Crystal record: Al7P3As3Sb (Imm2)

This crystal was modelled from In7P3As3Sb (Imm2; itself made from InAs by substitution) by replacing In by Al.

r2SCAN: meta-GGA DFT (VASP), gave the structure
HSE06: hybrid DFT (VASP), at the r2SCAN geometry
PBEsol: plane-wave DFT (VASP), relaxed for itself

Computing times, on virtual CPUs of a shared Intel Xeon server
Method | k-points | One run
r2SCAN (VASP) | 6×6×6 | 7.3 min on 2 CPUs
PBEsol (VASP) | 6×6×6 | 5.3 min on 1 CPU
TM (VASP) | 6×6×6 | 11 min on 1 CPU
HSE06 (VASP) | 4×4×4 | 9.3 min on 16 CPUs
One run is the wall time to compute the 14-atom cell from scratch, at fixed geometry with those k-points, plus any analysis of its bands, orbitals and charges, which differs between methods.

Spin-orbit coupling is left out of the properties listed below, though the crystal holds Sb. The formation energy's elemental references include orthorhombic P.

data_Al7P3As3Sb
_symmetry_space_group_name_H-M 'Imm2'
_symmetry_Int_Tables_number 44
_cell_length_a 4.003
_cell_length_b 4.004
_cell_length_c 39.565
_cell_angle_alpha 90
_cell_angle_beta 90
_cell_angle_gamma 90
loop_
_atom_site_label
_atom_site_fract_x
_atom_site_fract_y
_atom_site_fract_z
P1 0 0 0.5663
P2 0 0 0.2891
P3 0 0 0.4277
As1 0 0 0.997
As2 0 0 0.7197
As3 0 0 0.8584
Al1 0 0.5 0.0328
Al2 0.5 0 0.0998
Al3 0 0.5 0.1838
Al4 0.5 0 0.2556
Al5 0 0.5 0.3226
Al6 0.5 0 0.3942
Al7 0 0.5 0.4612
Sb1 0 0 0.1418

Property | Method and value
Band gap (eV) | r2SCAN gives 1.10, HSE06 gives 1.44, PBEsol gives 0.72
Formation energy (eV/atom) | r2SCAN gives −0.595, PBEsol gives −0.419
Volume per atom (Å³) | r2SCAN gives 22.65, PBEsol gives 22.64

In r2SCAN the gap is indirect; the valence edge is mainly Sb p and Al p.

At 0 K, the machine-learned potential PET-OMAD-S finds no imaginary vibration in a supercell of 56 atoms.